CsPtF6 (R-3m)

The starting structure is a calculated one, made by putting other elements into a structure from the Materials Project or the Crystallography Open Database and relaxing it with the learned potential PET-OMat.

Method
The geometry is from r2SCAN (our DFT code, 500 eV cutoff) under symmetry constraints. Single-point runs followed with the hybrid HSE06 (our DFT code). Values from PBEsol (our DFT code) follow a separate relaxation.

Computing times, on virtual CPUs of a shared Intel Xeon server
Method | k-points | One run
r2SCAN (our DFT code) | 7×7×7 | 1.7 min on 1 CPU
r2SCAN (VASP) | 7×7×7 | not given
PBEsol (our DFT code) | 7×7×7 | 56 s on 1 CPU
r2SCAN+SOC (our DFT code) | 7×7×7 | 2.8 min on 1 CPU
HSE06 (our DFT code) | 7×7×7 | 74 s on 6 CPUs
HSEsol+SOC (our DFT code) | 7×7×7 | 5.9 min on 16 CPUs
One run is the wall time to compute the 8-atom cell from scratch, at fixed geometry with those k-points, plus any analysis of its bands, orbitals and charges, which differs between methods.

HSE06 tends to make a metal's bands too wide and its moments too large, so a GGA is often nearer to measurement. The density of states is a broadened average over interpolated bands, and can be 20% or more from the value at the Fermi level itself.

Structure
The crystal is trigonal (R-3m). Its primitive cell in fractional coordinates:
a, b, c = 5.32, 5.32, 5.32 Å; α, β, γ = 97.4°, 97.4°, 97.4°
F 0.7514 0.4186 0.7514
F 0.2486 0.5814 0.2486
F 0.7514 0.7514 0.4186
F 0.2486 0.2486 0.5814
F 0.4186 0.7514 0.7514
F 0.5814 0.2486 0.2486
Cs 0 0 0
Pt 0.5 0.5 0.5

Properties
Property | Method and value
Formation energy (eV/atom) | r2SCAN gives −1.933, PBEsol gives −1.788
Volume per atom (Å³) | r2SCAN gives 18.31, PBEsol gives 18.46
Bulk modulus (GPa) | PBEsol gives 13
Density of states at E_F (states/eV per atom) | r2SCAN gives 1.69, HSE06 gives 1.00, PBEsol gives 1.69
Shear modulus (GPa) | PBEsol gives 5
Debye temperature from elasticity (K) | PBEsol gives 125

It has no band gap in r2SCAN, and the states at the Fermi level are mainly F p and Pt d. It has none in HSE06 or HSEsol+SOC either.

Experiment
A sample of this composition has been made, with a cell that fits R-3 (quoted by Mazej et al., 2007).

Stability
At 0 K, PBEsol finds a vibration that is very soft or unstable.